Crystal record: CuBiCl4 (Cmmm)

This crystal was built from CuBiF4 (Cmmm; itself made from MgF2 by substitution) by replacing F by Cl.

Method
Structure relaxed by PBE in our DFT code. Also run on that structure: the hybrid HSE06 (VASP) and rVV10+U (VASP; U = 7 eV on Cu d).

Computing times, on virtual CPUs of a shared Intel Xeon (Granite Rapids) server
Method | k-points | One run
PBE (our DFT code) | 4×4×5 | 40 s on 1 CPU
rVV10+U (VASP) | 4×4×5 | not given
r2SCAN (our DFT code) | 4×4×5 | 24 s on 1 CPU
HSE06 (VASP) | 2×2×3 | not given
One run is the wall time to compute the 6-atom cell from scratch, at fixed geometry with those k-points, plus any analysis of its bands, orbitals and charges, which differs between methods.

The cell's proportions changed by 42% as it relaxed. A machine-learned potential finds that this structure, once disturbed, distorts and gains at least 57 meV per atom. Relaxed with PBE (Quantum ESPRESSO) in place of PBE (our DFT code), this cell has proportions that differ by 3%, so its geometry is uncertain. Spin-orbit coupling is left out of the properties listed below, though the crystal holds Bi.

Structure
The crystal is orthorhombic (Cmmm). Its primitive cell in JSON:
{"lattice_angstrom": [[4.3151, -4.8748, 0.0], [4.3151, 4.8748, 0.0], [0.0, 0.0, 3.8613]], "species": ["Cl", "Cl", "Cl", "Cl", "Cu", "Bi"], "fractional": [[0.2979, 0.7021, 0.0], [0.8196, 0.8196, 0.5], [0.7021, 0.2979, 0.0], [0.1804, 0.1804, 0.5], [0.0, 0.0, 0.0], [0.5, 0.5, 0.5]]}

Cu has 6 Cl at 2.48 to 2.90 Å; Bi has 6 Cl at 2.76 Å.

Properties
Property | Method and value
Band gap (eV) | PBE gives 0.91, HSE06 gives 2.19, rVV10+U gives 1.90
Formation energy (eV/atom) | PBE gives −0.766
Volume per atom (Å³) | PBE gives 27.07
Highest TO phonon at Γ (cm⁻¹) | PBE gives 267

In PBE the gap is nearly direct; the valence edge is mainly Cu d and Cl p; the conduction edge is mainly Bi p. In Quantum ESPRESSO, PBE gives a volume per atom of 26.44 Å³.

Stability
At 0 K, PBE finds it unstable, with imaginary vibration at the zone centre (down to 60i cm⁻¹), though r2SCAN in our DFT code finds no imaginary vibration at the zone centre.